Relaxed structures: WTa3O8

Biaxial strain was applied to WTa3O8 in the (001) plane. Positive strain is tensile. Indices refer to the conventional cell of the ordered crystal (Cmmm). On the tetragonal axes of the simpler crystal in which Ta and W aren't told apart, (001) is of the type {001}. The atoms and the rest of the lattice relaxed, so that the only stress is the imposed one.

WTa3O8 (Cmmm), +1% biaxial strain in the (001) plane, relaxed in PBE (VASP):
{"group": "Cmmm", "cell": {"a": 7.12, "b": 7.155, "c": 5.646}, "sites": [["O", "4g", 0.2184, 0, 0], ["O", "4h", 0.2138, 0, 0.5], ["O", "8n", 0, 0.2851, 0.2468], ["Ta", "2c", 0, 0.5, 0.5], ["Ta", "4k", 0, 0, 0.2472], ["W", "2b", 0, 0.5, 0]]}

WTa3O8 (Cmmm), +2% biaxial strain in the (001) plane, relaxed in PBE (VASP):
{"group": "Cmmm", "cell": {"a": 7.19, "b": 7.226, "c": 5.608}, "sites": [["O", "4g", 0.2192, 0, 0], ["O", "4h", 0.2142, 0, 0.5], ["O", "8n", 0, 0.2847, 0.2467], ["Ta", "2c", 0, 0.5, 0.5], ["Ta", "4k", 0, 0, 0.2476], ["W", "2b", 0, 0.5, 0]]}

WTa3O8 (Cmmm), +3% biaxial strain in the (001) plane, relaxed in PBE (VASP):
{"group": "Cmmm", "cell": {"a": 7.261, "b": 7.297, "c": 5.576}, "sites": [["O", "4g", 0.2197, 0, 0], ["O", "4h", 0.2143, 0, 0.5], ["O", "8n", 0, 0.2847, 0.2466], ["Ta", "2c", 0, 0.5, 0.5], ["Ta", "4k", 0, 0, 0.2478], ["W", "2b", 0, 0.5, 0]]}

WTa3O8 (Cmmm), +3% biaxial strain in the (001) plane, other dimensions held, relaxed in PBE (VASP):
{"group": "Cmmm", "cell": {"a": 7.261, "b": 7.297, "c": 5.693}, "sites": [["O", "4g", 0.2179, 0, 0], ["O", "4h", 0.2125, 0, 0.5], ["O", "8n", 0, 0.2861, 0.247], ["Ta", "2c", 0, 0.5, 0.5], ["Ta", "4k", 0, 0, 0.2468], ["W", "2b", 0, 0.5, 0]]}
